Relaxed structures: BaGaGeH

One point defect at a time was put into BaGaGeH: H vacancy; Ga vacancy; Ge interstitial. The perfect cell has 36 atoms. Its lattice was held, and the atoms relaxed.

BaGaGeH (P3m1), relaxed in r2SCAN:
{"group": "P3m1", "cell": {"a": 4.328, "c": 5.247}, "sites": [["Ba", "1a", 0, 0, 0.9972], ["Ga", "1b", "1/3", "2/3", 0.4497], ["Ge", "1c", "2/3", "1/3", 0.5509], ["H", "1b", "1/3", "2/3", 0.1224]]}

A neutral H vacancy in BaGaGeH (P3m1), 36-atom cell, relaxed in r2SCAN:
{"group": "R3m", "cell": {"a": 12.984, "c": 15.74}, "sites": [["Ba", "9b", 0.1107, 0.5553, 0.5539], ["Ba", "9b", 0.1108, 0.2216, 0.5549], ["Ba", "9b", 0.1109, 0.2218, 0.2219], ["Ga", "3a", 0, 0, 0.0361], ["Ga", "3a", 0, 0, 0.3729], ["Ga", "3a", 0, 0, 0.7072], ["Ga", "18c", 0, 0.3335, 0.706], ["Ge", "9b", 0.2204, 0.1102, 0.0704], ["Ge", "9b", 0.2221, 0.4441, 0.0724], ["Ge", "9b", 0.2221, 0.4442, 0.4065], ["H", "3a", 0, 0, 0.2639], ["H", "3a", 0, 0, 0.598], ["H", "18c", 0.0001, 0.333, 0.5967]]}

A neutral H vacancy in BaGaGeH (P3m1), 36-atom cell, relaxed in PBEsol:
{"group": "R3m", "cell": {"a": 12.921, "c": 15.27}, "sites": [["Ba", "9b", 0.1104, 0.5552, 0.8878], ["Ba", "9b", 0.1108, 0.2215, 0.8889], ["Ba", "9b", 0.111, 0.222, 0.5564], ["Ga", "3a", 0, 0, 0.0416], ["Ga", "3a", 0, 0, 0.3709], ["Ga", "3a", 0, 0, 0.7074], ["Ga", "18c", 0.0001, 0.3336, 0.0404], ["Ge", "9b", 0.2204, 0.1102, 0.4047], ["Ge", "9b", 0.222, 0.444, 0.4067], ["Ge", "9b", 0.2221, 0.4442, 0.7408], ["H", "3a", 0, 0, 0.594], ["H", "3a", 0, 0, 0.9282], ["H", "18c", 0.0002, 0.3329, 0.9268]]}

A neutral Ga vacancy in BaGaGeH (P3m1), 36-atom cell, relaxed in r2SCAN:
{"group": "R3m", "cell": {"a": 12.984, "c": 15.74}, "sites": [["Ba", "9b", 0.1069, 0.2138, 0.8967], ["Ba", "9b", 0.1103, 0.2205, 0.2187], ["Ba", "9b", 0.111, 0.2219, 0.5559], ["Ga", "3a", 0, 0, 0.371], ["Ga", "3a", 0, 0, 0.7077], ["Ga", "18c", 0.0001, 0.3354, 0.0378], ["Ge", "9b", 0.2155, 0.431, 0.742], ["Ge", "9b", 0.2209, 0.1105, 0.7417], ["Ge", "9b", 0.2212, 0.1106, 0.4068], ["H", "3a", 0, 0, 0.2619], ["H", "3a", 0, 0, 0.5977], ["H", "3a", 0, 0, 0.8965], ["H", "18c", 0.0008, 0.3355, 0.9289]]}

A neutral Ga vacancy in BaGaGeH (P3m1), 36-atom cell, relaxed in PBEsol:
{"group": "R3m", "cell": {"a": 12.921, "c": 15.27}, "sites": [["Ba", "9b", 0.1074, 0.2149, 0.2264], ["Ba", "9b", 0.1097, 0.2195, 0.8941], ["Ba", "9b", 0.1104, 0.2208, 0.5554], ["Ga", "3a", 0, 0, 0.0536], ["Ga", "3a", 0, 0, 0.7071], ["Ga", "18c", 0.0016, 0.3337, 0.3735], ["Ge", "9b", 0.2202, 0.4404, 0.0754], ["Ge", "9b", 0.2205, 0.441, 0.7415], ["Ge", "9b", 0.2212, 0.1106, 0.7427], ["H", "3a", 0, 0, 0.1902], ["H", "3a", 0, 0, 0.5941], ["H", "3a", 0, 0, 0.9343], ["H", "18c", 0.0014, 0.3344, 0.2601]]}

A neutral Ge interstitial in BaGaGeH (P3m1), 36-atom cell, relaxed in r2SCAN:
37
Lattice="-6.4918 -3.748 5.2467 0 7.496 5.2467 -6.4918 3.748 -5.2467" pbc="T T T"
Ga -4.312 2.428 -2.942
Ga -8.63 2.475 -2.852
Ga -6.63 6.282 -2.889
Ba -4.303 0.053 -0.051
Ba -6.706 3.566 -0.088
Ba -2.255 3.768 -0.071
Ba -8.613 7.446 -0.07
H -9.211 2.946 0.26
Ge -9.773 1.481 0.403
H -6.414 6.135 0.508
H -4.375 2.567 0.593
Ga -6.447 6.156 2.22
Ga -4.381 2.514 2.327
Ge -8.668 4.901 2.375
Ga -2.219 6.216 2.448
Ge -6.556 1.219 2.466
Ga -6.412 -1.298 2.623
Ge -10.945 1.249 2.614
Ga -10.78 6.296 2.618
Ge -6.467 8.655 2.798
Ge -2.249 1.244 2.861
Ge -4.375 4.959 2.975
Ga -8.622 2.499 3.064
Ba -10.816 3.69 5.149
Ba -8.13 6.69 5.063
Ba -4.688 0.48 5.182
Ba -6.552 3.607 5.309
Ba -0.033 7.476 5.267
H -10.703 6.189 5.839
H -6.596 -1.179 5.886
H -8.721 2.456 5.99
H -2.285 6.156 5.96
H -4.354 2.85 6.174
H -6.04 5.912 6.223
Ge -6.513 1.279 8.14
Ge -8.631 4.968 8.139
Ge -4.206 5.044 8.521

A neutral Ge interstitial in BaGaGeH (P3m1), 36-atom cell, relaxed in PBEsol:
37
Lattice="-6.4605 -3.73 5.0899 0 7.4599 5.0899 -6.4605 3.73 -5.0899" pbc="T T T"
Ba -6.474 3.716 -5.051
Ga -4.288 2.417 -2.8
Ga -8.575 2.464 -2.759
Ga -6.602 6.255 -2.739
Ba -6.638 3.569 -0.119
Ba -4.287 0.033 -0.029
Ba -2.228 3.71 -0.046
Ba -8.585 7.419 -0.048
H -9.146 2.988 0.265
Ge -9.724 1.497 0.407
H -6.402 6.113 0.445
H -4.358 2.53 0.546
Ga -6.413 6.114 2.166
Ga -4.368 2.506 2.284
Ge -8.627 4.856 2.29
Ga -2.204 6.182 2.344
Ge -6.546 1.209 2.359
Ga -6.406 -1.299 2.588
Ge -10.89 1.247 2.647
Ga -10.736 6.25 2.579
Ge -6.441 8.599 2.734
Ge -2.253 1.229 2.807
Ga -8.583 2.473 2.923
Ge -4.334 4.943 2.885
Ba -8.131 6.664 4.919
Ba -4.687 0.461 5.026
Ba -10.779 3.704 5.015
Ba -6.483 3.618 5.132
H -10.652 6.208 5.648
H -6.539 -1.205 5.708
H -8.665 2.445 5.68
H -2.232 6.15 5.723
H -4.323 2.789 5.961
H -6.041 5.904 6.012
Ge -6.497 1.28 7.904
Ge -8.598 4.918 7.901
Ge -4.192 5.014 8.227
